Crystal record: CrWOs6 (P-3m1)

CrWOs6 was modelled from WIr3 (P63/mmc) by making a 2 + 2 superlattice of W and Nb (0001) planes, then replacing Ir by Os, then replacing Nb by Cr.

How was it computed?
r2SCAN: meta-GGA DFT (VASP), gave the structure
PBEsol: plane-wave DFT (VASP), relaxed for itself
MACE-MPA-0: machine-learned potential, relaxed for itself

Computing times, on virtual CPUs of a shared Intel Xeon server
Method | k-points | One run
r2SCAN (VASP) | 7×7×4 | not given
r2SCAN (GPAW) | 7×7×4 | 29 min on 8 CPUs
PBEsol (VASP) | 7×7×4 | not given
MACE-MPA-0 | n/a | under 1 s on 1 CPU
PBEsol+DMFT (w2dynamics) | 8×8×4 | not given
One run is the wall time to compute the 16-atom cell from scratch, at fixed geometry with those k-points, plus any analysis of its bands, orbitals and charges, which differs between methods. DMFT's k-points and times are for primitive cells, which can have fewer atoms, and one run covers its bands and all the iterations of its loop.

The properties listed below are for a state with no moment on Cr. The density of states is a broadened average over interpolated bands, and can be 20% or more from the value at the Fermi level itself.

Where are the atoms?
{"space_group": "P-3m1 (No. 164)", "abc_angstrom": [5.465, 5.465, 8.657], "angles": [90, 90, 120], "sites": [["Cr", "2d", 0.3333, 0.6667, 0.1275], ["W", "2d", 0.6667, 0.3333, 0.3771], ["Os", "6i", 0.3377, 0.1688, 0.1208], ["Os", "6i", 0.1674, 0.3348, 0.3704]]}

What does the calculation predict?
Property | Method and value
Formation energy (eV/atom) | r2SCAN gives 0.026, PBEsol gives −0.018, MACE-MPA-0 gives −0.035
Volume per atom (Å³) | r2SCAN gives 14.00, PBEsol gives 13.85, MACE-MPA-0 gives 14.24
Bulk modulus (GPa) | MACE-MPA-0 gives 386
Density of states within 0.4 eV of E_F (states/eV per atom) | r2SCAN gives 0.77, PBEsol gives 0.79

It has no band gap in r2SCAN, and the states at the Fermi level are mainly Os d. Dynamical mean-field theory (PBEsol+DMFT in w2dynamics; U = 4.5 eV and J = 0.7 eV on Cr d) describes the paramagnet at 600 K. Such results depend on U and J. The paramagnet is a Fermi liquid. It has a mass enhancement of 1.0 and no large unscreened d moment.

What is known of its stability?
At 0 K, MACE-MPA-0 finds no imaginary vibration in a supercell of 64 atoms. In r2SCAN it is unstable against its elements.